Crystal record: BaCa2LaIr (P4/mmm)

BaCa2LaIr was derived from BaCa2LaNi (P4/mmm) by replacing Ni by Ir.

How was it computed?
We optimised the atoms and lattice with plane-wave r2SCAN in our DFT code, keeping the symmetry. For comparison we relaxed it with PBEsol (our DFT code).

Computing times, on virtual CPUs of a shared AMD EPYC server
Method | k-points | One run
r2SCAN (our DFT code) | 7×7×8 | 60 s on 1 CPU
PBEsol (our DFT code) | 7×7×8 | 42 s on 1 CPU
MS-B86bl (VASP) | 7×7×8 | not given
r2SCAN+rVV10 (our DFT code) | 7×7×8 | 39 s on 1 CPU
HSE06 (our DFT code) | 6×6×7 | 50 s on 6 CPUs
One run is the wall time to compute the 5-atom cell from scratch, at fixed geometry with those k-points, plus any analysis of its bands, orbitals and charges, which differs between methods.

The plasma energy is the unscreened one, from the bands' slopes on the Fermi surface, which was sampled on a fine grid of its own, and not on the k-mesh. It is not the plasmon's energy, which is shifted by transitions between bands. Among metals that have been measured, Drude fits to optical data mostly come within 10% of such values for simple and noble metals. They are up to about 40% lower for transition metals and their compounds, and lower still for strongly correlated ones. The mean over directions is a root mean square. Spin-orbit coupling can matter with Ir: in tests on metals with 5d elements, it lowered the plasma energy by 5% typically and 17% at most. The product ρλ of resistivity and mean free path follows from the Fermi surface alone, which was sampled on a fine grid of its own, and not on the k-mesh. It assumes one mean free path λ for all electrons, and gives neither ρ nor λ by itself. The smaller it is, the less resistivity a thin film's or wire's surfaces add. As a guide to real films it is rough: among metals that have been measured, fits to resistivity against thickness match it for some, and are larger for most, at times tenfold. The mean over directions is a harmonic one. Spin-orbit coupling can matter with Ir: in tests on W and Pt, it raised ρλ by 10 to 25%.

Where are the atoms?
The crystal is tetragonal (P4/mmm). Its primitive cell in POSCAR format:
BaCa2LaIr
1.0
5.8349 0 0
0 5.8349 0
0 0 5.5298
Ca Ir Ba La
2 1 1 1
Direct
0 0.5 0.5
0.5 0 0.5
0.5 0.5 0.5
0 0 0
0.5 0.5 0

What does the calculation predict?
Method | Formation energy (eV/atom) | Volume per atom (Å³) | Drude plasma energy (mean over directions), in eV | Resistivity times mean free path, ρλ (mean over directions), in 10⁻¹⁶ Ω m²
r2SCAN | −0.319 | 37.65 | 2.79 | 23.9
PBEsol | −0.236 | 36.11 | 2.92 | 23.0

It has no band gap in r2SCAN. It has none in HSE06 either.

What is known of its stability?
At 0 K, PBEsol finds an imaginary vibration in a supercell of 40 atoms, which may only come from too few k-points.